Crystal record: PtCrO2 (C2/m)

This crystal was derived from PtCoO2 (R-3m) by replacing Co by Cr.

Method
VASP relaxed the cell in PBEsol, with PBE PAW potentials (O, Cr_pv, Pt), a 520 eV cutoff, Gaussian smearing of 0.1 eV.

Computing times, on virtual CPUs of a shared server
Method | k-points | One run
PBEsol (VASP) | 12×7×12 | 3.1 min on 12 CPUs
One run is the wall time to compute the 8-atom cell from scratch, at fixed geometry with those k-points, plus any analysis of its bands, orbitals and charges, which differs between methods.

The density of states is a broadened average over interpolated bands, and can be 20% or more from the value at the Fermi level itself. PBEsol often misses the gap of magnetic compounds like this one. Bulk PtCrO2 was computed with one antiparallel order, which can lower its symmetry. At its relaxed geometry under PBEsol, the parallel order ends about 200 meV per magnetic atom higher, and no other order was tried.

Structure
The crystal is monoclinic (C2/m). Its 8-atom cell in JSON:
{"lattice_angstrom": [[0.0, 2.9138, 0.0], [1.1537, 0.0, 4.6789], [5.7309, 1.4569, -2.3394]], "species": ["O", "O", "O", "O", "Cr", "Cr", "Pt", "Pt"], "fractional": [[0.6636, 0.4406, 0.6728], [0.8364, 0.0594, 0.3272], [0.1636, 0.9406, 0.6728], [0.3364, 0.5594, 0.3272], [0.25, 0.25, 0.5], [0.75, 0.75, 0.5], [0.0, 0.0, 0.0], [0.5, 0.5, 0.0]]}

Stability
The machine-learned potential MACE-MPA-0 relaxes the crystal into a higher symmetry, or very nearly so.

Properties
Property | PBEsol
Formation energy (eV/atom) | −1.392
Volume per atom (Å³) | 10.75
Density of states within 0.4 eV of E_F (states/eV per atom) | 0.19

It has no band gap in PBEsol, and the states at the Fermi level are mainly Pt d.